Relaxed structures: Al2CO

Biaxial strain was applied to Al2CO in the (001) plane. Positive strain is tensile. The atoms and the rest of the lattice relaxed, so that the only stress is the imposed one.

Al2CO (P-4m2), +1.5% biaxial strain in the (001) plane, relaxed in r2SCAN (VASP):
{"group": "P-4m2", "cell": {"a": 3.321, "c": 4.044}, "sites": [["Al", "2g", 0, 0.5, 0.2409], ["C", "1a", 0, 0, 0], ["O", "1c", 0.5, 0.5, 0.5]]}

Al2CO (P-4m2), +1.5% biaxial strain in the (001) plane, relaxed in PBEsol (Quantum ESPRESSO):
{"group": "P-4m2", "cell": {"a": 3.34, "c": 4.018}, "sites": [["Al", "2g", 0, 0.5, 0.2417], ["C", "1a", 0, 0, 0], ["O", "1c", 0.5, 0.5, 0.5]]}

Al2CO (P-4m2), +3% biaxial strain in the (001) plane, relaxed in r2SCAN (VASP):
{"group": "P-4m2", "cell": {"a": 3.371, "c": 3.955}, "sites": [["Al", "2g", 0, 0.5, 0.2424], ["C", "1a", 0, 0, 0], ["O", "1c", 0.5, 0.5, 0.5]]}

Al2CO (P-4m2), +3% biaxial strain in the (001) plane, relaxed in PBEsol (Quantum ESPRESSO):
{"group": "P-4m2", "cell": {"a": 3.389, "c": 3.921}, "sites": [["Al", "2g", 0, 0.5, 0.2434], ["C", "1a", 0, 0, 0], ["O", "1c", 0.5, 0.5, 0.5]]}

Al2CO (P-4m2), +4.5% biaxial strain in the (001) plane, relaxed in r2SCAN (VASP):
{"group": "P-4m2", "cell": {"a": 3.42, "c": 3.865}, "sites": [["Al", "2g", 0, 0.5, 0.2441], ["C", "1a", 0, 0, 0], ["O", "1c", 0.5, 0.5, 0.5]]}

Al2CO (P-4m2), +4.5% biaxial strain in the (001) plane, relaxed in PBEsol (Quantum ESPRESSO):
{"group": "P-4m2", "cell": {"a": 3.439, "c": 3.825}, "sites": [["Al", "2g", 0, 0.5, 0.2453], ["C", "1a", 0, 0, 0], ["O", "1c", 0.5, 0.5, 0.5]]}

Al2CO (P-4m2), +4.5% biaxial strain in the (001) plane, other dimensions held, relaxed in r2SCAN (VASP):
{"group": "P-4m2", "cell": {"a": 3.42, "c": 4.133}, "sites": [["Al", "2g", 0, 0.5, 0.2382], ["C", "1a", 0, 0, 0], ["O", "1c", 0.5, 0.5, 0.5]]}

Al2CO (P-4m2), +4.5% biaxial strain in the (001) plane, other dimensions held, relaxed in PBEsol (Quantum ESPRESSO):
{"group": "P-4m2", "cell": {"a": 3.439, "c": 4.114}, "sites": [["Al", "2g", 0, 0.5, 0.2388], ["C", "1a", 0, 0, 0], ["O", "1c", 0.5, 0.5, 0.5]]}
